Relaxed structures: TaNbO5

In TaNbO5, every Nb atom was replaced by V or Sb. Each began in the structure of TaNbO5, and the atoms and the lattice relaxed within its symmetry.

TaVO5 (Pmm2), relaxed in PBEsol (VASP):
{"group": "Pmm2", "cell": {"a": 3.717, "b": 12.406, "c": 3.915}, "sites": [["O", "1a", 0, 0, 0.0181], ["O", "1d", 0.5, 0.5, 0.998], ["O", "2g", 0, 0.1536, 0.5242], ["O", "2g", 0, 0.3292, 0.9935], ["O", "2h", 0.5, 0.1988, 0.0079], ["O", "2h", 0.5, 0.3582, 0.503], ["Ta", "2g", 0, 0.1535, 0.0512], ["V", "2h", 0.5, 0.3599, 0.9122]]}

TaVO5 (Pmm2), held on the lattice of TaNbO5, relaxed in PBEsol (VASP):
{"group": "Pmm2", "cell": {"a": 3.832, "b": 12.955, "c": 3.902}, "sites": [["O", "1a", 0, 0, 0.0127], ["O", "1d", 0.5, 0.5, 0.0002], ["O", "2g", 0, 0.1525, 0.5123], ["O", "2g", 0, 0.3254, 0.0001], ["O", "2h", 0.5, 0.1969, 0.0069], ["O", "2h", 0.5, 0.3583, 0.5187], ["Ta", "2g", 0, 0.1513, 0.0255], ["V", "2h", 0.5, 0.3605, 0.93]]}
